Relaxed structures: Si2O3H2

A uniaxial stress strained Si2O3H2 along [0001]. Positive strain is tensile. The atoms and the rest of the lattice relaxed, so that the only stress is the imposed one.

Si2O3H2 (R-3), relaxed in r2SCAN+D3(BJ) (VASP):
{"group": "R-3", "cell": {"a": 8.862, "c": 14.755}, "sites": [["H", "6c", 0, 0, 0.2183], ["H", "18f", 0.0049, 0.1642, 0.0731], ["O", "18f", 0.007, 0.4105, 0.1598], ["O", "18f", 0.0822, 0.8837, 0.6465], ["Si", "6c", 0, 0, 0.3167], ["Si", "18f", 0.0072, 0.5546, 0.2277]]}

Si2O3H2 (R-3), relaxed in rev-vdW-DF2 (VASP):
{"group": "R-3", "cell": {"a": 8.963, "c": 15.022}, "sites": [["H", "6c", 0, 0, 0.2209], ["H", "18f", 0.0046, 0.1662, 0.074], ["O", "18f", 0.0071, 0.4119, 0.1597], ["O", "18f", 0.0817, 0.8836, 0.6453], ["Si", "6c", 0, 0, 0.3184], ["Si", "18f", 0.0087, 0.5562, 0.2271]]}

Si2O3H2 (R-3), -1.2% uniaxial strain along [0001], relaxed in r2SCAN+D3(BJ) (VASP):
{"group": "R-3", "cell": {"a": 8.896, "c": 14.59}, "sites": [["H", "6c", 0, 0, 0.2152], ["H", "18f", 0.0046, 0.1663, 0.0722], ["O", "18f", 0.0077, 0.4123, 0.1597], ["O", "18f", 0.0808, 0.8832, 0.648], ["Si", "6c", 0, 0, 0.3147], ["Si", "18f", 0.0086, 0.5563, 0.2283]]}

Si2O3H2 (R-3), -1.2% uniaxial strain along [0001], relaxed in rev-vdW-DF2 (VASP):
{"group": "R-3", "cell": {"a": 9.002, "c": 14.844}, "sites": [["H", "6c", 0, 0, 0.2177], ["H", "18f", 0.0046, 0.1684, 0.0731], ["O", "18f", 0.008, 0.4135, 0.1597], ["O", "18f", 0.0804, 0.8832, 0.6469], ["Si", "6c", 0, 0, 0.3164], ["Si", "18f", 0.0102, 0.5577, 0.2278]]}

Si2O3H2 (R-3), +1.2% uniaxial strain along [0001], relaxed in r2SCAN+D3(BJ) (VASP):
{"group": "R-3", "cell": {"a": 8.833, "c": 14.944}, "sites": [["H", "6c", 0, 0, 0.2216], ["H", "18f", 0.0045, 0.1628, 0.0741], ["O", "18f", 0.0063, 0.4099, 0.1595], ["O", "18f", 0.0836, 0.8844, 0.6447], ["Si", "6c", 0, 0, 0.3188], ["Si", "18f", 0.0063, 0.5539, 0.227]]}

Si2O3H2 (R-3), +1.2% uniaxial strain along [0001], relaxed in rev-vdW-DF2 (VASP):
{"group": "R-3", "cell": {"a": 8.936, "c": 15.205}, "sites": [["H", "6c", 0, 0, 0.2242], ["H", "18f", 0.0035, 0.1649, 0.075], ["O", "18f", 0.0062, 0.4116, 0.1595], ["O", "18f", 0.0827, 0.8839, 0.6436], ["Si", "6c", 0, 0, 0.3205], ["Si", "18f", 0.0079, 0.556, 0.2265]]}

Si2O3H2 (R-3), +2.4% uniaxial strain along [0001], relaxed in r2SCAN+D3(BJ) (VASP):
{"group": "R-3", "cell": {"a": 8.81, "c": 15.122}, "sites": [["H", "6c", 0, 0, 0.2248], ["H", "18f", 0.0037, 0.1617, 0.0751], ["O", "18f", 0.0055, 0.4097, 0.1592], ["O", "18f", 0.0849, 0.885, 0.6431], ["Si", "6c", 0, 0, 0.3209], ["Si", "18f", 0.0056, 0.5535, 0.2264]]}

Si2O3H2 (R-3), +2.4% uniaxial strain along [0001], relaxed in rev-vdW-DF2 (VASP):
{"group": "R-3", "cell": {"a": 8.91, "c": 15.385}, "sites": [["H", "6c", 0, 0, 0.2273], ["H", "18f", 0.0023, 0.1638, 0.076], ["O", "18f", 0.0052, 0.4116, 0.1592], ["O", "18f", 0.0837, 0.8842, 0.642], ["Si", "6c", 0, 0, 0.3225], ["Si", "18f", 0.0072, 0.5559, 0.2258]]}

Si2O3H2 (R-3), +2.4% uniaxial strain along [0001], other dimensions held, relaxed in r2SCAN+D3(BJ) (VASP):
{"group": "R-3", "cell": {"a": 8.855, "c": 15.122}, "sites": [["H", "6c", 0, 0, 0.2249], ["H", "18f", 0.005, 0.1641, 0.0751], ["O", "18f", 0.0069, 0.4109, 0.1592], ["O", "18f", 0.0842, 0.8853, 0.643], ["Si", "6c", 0, 0, 0.321], ["Si", "18f", 0.0072, 0.5542, 0.2263]]}

Si2O3H2 (R-3), +2.4% uniaxial strain along [0001], other dimensions held, relaxed in rev-vdW-DF2 (VASP):
{"group": "R-3", "cell": {"a": 8.963, "c": 15.385}, "sites": [["H", "6c", 0, 0, 0.2273], ["H", "18f", 0.004, 0.1666, 0.076], ["O", "18f", 0.007, 0.413, 0.1593], ["O", "18f", 0.0829, 0.8846, 0.6419], ["Si", "6c", 0, 0, 0.3226], ["Si", "18f", 0.009, 0.5567, 0.2258]]}
